Zr4CrC2N3 (I4/mmm)

Zr4CrC2N3 was built from Zr4TiC2N3 (I4/mmm; itself made from ZrN by substitution) by replacing Ti by Cr.

How was it computed?
We optimised the atoms and lattice with plane-wave r2SCAN in VASP, keeping the symmetry. For comparison we relaxed it with PBEsol (VASP) and the machine-learned potential SevenNet-0.

Computing times, on virtual CPUs of a shared AMD EPYC server
Method | k-points | One run
r2SCAN (VASP) | 9×9×9 | 4.3 min on 12 CPUs
PBEsol (VASP) | 9×9×9 | 5.2 min on 4 CPUs
SCAN (VASP) | 9×9×9 | 56 min on 4 CPUs
SevenNet-0 | n/a | under 1 s on 1 CPU
One run is the wall time to compute the 10-atom cell from scratch, at fixed geometry with those k-points, plus any analysis of its bands, orbitals and charges, which differs between methods.

r2SCAN tends to overstate a metal's moments. The formation energy's elemental references include diamond-cubic C. The density of states is a broadened average over interpolated bands, and can be 20% or more from the value at the Fermi level itself. The spins were started parallel, and another order may lie lower.

Where are the atoms?
data_Zr4CrC2N3
_symmetry_space_group_name_H-M 'I4/mmm'
_symmetry_Int_Tables_number 139
_cell_length_a 3.26
_cell_length_b 3.26
_cell_length_c 22.663
_cell_angle_alpha 90
_cell_angle_beta 90
_cell_angle_gamma 90
loop_
_atom_site_label
_atom_site_fract_x
_atom_site_fract_y
_atom_site_fract_z
C1 0 0 0.0969
N1 0 0 0.299
N2 0 0 0.5
Cr1 0 0 0
Zr1 0 0 0.4074
Zr2 0 0 0.1963

What does the calculation predict?
Formation energy (eV/atom): r2SCAN gives −1.384, PBEsol gives −1.261, SevenNet-0 gives −1.086
Spin moment per atom (μB): r2SCAN gives 0.28, PBEsol gives 0.26
Volume per atom (Å³): r2SCAN gives 12.04, PBEsol gives 11.69, SevenNet-0 gives 12.04
Bulk modulus (GPa): SevenNet-0 gives 217
Density of states at E_F (states/eV per atom): r2SCAN gives 0.24, PBEsol gives 0.29

It has no band gap in r2SCAN, and the states at the Fermi level are mainly Zr d and Cr d.

What is known of its stability?
At 0 K, SevenNet-0 finds it unstable, with imaginary vibration at the zone centre (down to 236i cm⁻¹).